Relaxed structures: ZrTe

Films of ZrTe with (001) faces were cut to different thicknesses. Each has the bulk's composition, and bare surfaces. The in-plane lattice was held at the bulk's, and all atoms relaxed.

ZrTe (Pnma), relaxed in PBE (Quantum ESPRESSO):
{"group": "Pnma", "cell": {"a": 7.423, "b": 3.802, "c": 7.03}, "sites": [["Te", "4c", 0.2075, 0.25, 0.0728], ["Zr", "4c", 0.0085, 0.25, 0.6884]]}

The (001) surface of ZrTe (Pnma), 3.5 Å film, relaxed in PBE (Quantum ESPRESSO):
4
Lattice="7.4242 0 0 0 3.802 0 0 0 15.4902" pbc="T T F"
Te 5.381 0.951 6.478
Zr 3.525 2.852 7.745
Zr 7.237 2.852 7.745
Te 1.669 0.951 9.013

The (001) surface of ZrTe (Pnma), 7.0 Å film, relaxed in PBE (Quantum ESPRESSO):
8
Lattice="7.4242 0 0 0 3.802 0 0 0 18.9998" pbc="T T F"
Te 5.568 0.951 6.562
Zr 4.013 2.852 8.212
Zr 7.123 2.852 8.212
Te 1.856 0.951 8.311
Te 5.568 2.852 10.689
Zr 0.301 0.951 10.788
Zr 3.411 0.951 10.788
Te 1.856 2.852 12.438

The (001) surface of ZrTe (Pnma), 10.5 Å film, relaxed in PBE (Quantum ESPRESSO):
12
Lattice="7.4242 0 0 0 3.802 0 0 0 22.5094" pbc="T T F"
Te 5.29 0.951 6.302
Zr 7.048 2.852 7.622
Zr 3.863 2.852 8.178
Te 1.636 0.951 8.752
Te 5.874 2.852 10.204
Zr 3.755 0.951 10.789
Zr 0.043 0.951 11.721
Te 2.162 2.852 12.305
Te 5.348 0.951 13.757
Zr 0.151 2.852 14.331
Zr 3.336 2.852 14.887
Te 1.578 0.951 16.208

The (001) surface of ZrTe (Pnma), 14.0 Å film, relaxed in PBE (Quantum ESPRESSO):
16
Lattice="7.4242 0 0 0 3.802 0 0 0 26.019" pbc="T T F"
Te 5.21 0.951 6.309
Zr 6.976 2.852 7.606
Zr 3.788 2.852 8.186
Te 1.551 0.951 8.786
Te 5.827 2.852 10.198
Zr 3.685 0.951 10.801
Zr 0.079 0.951 11.693
Te 2.172 2.852 12.499
Te 5.252 0.951 13.52
Zr 7.345 2.852 14.326
Zr 3.74 2.852 15.218
Te 1.598 0.951 15.821
Te 5.873 2.852 17.233
Zr 3.636 0.951 17.833
Zr 0.448 0.951 18.413
Te 2.214 2.852 19.71
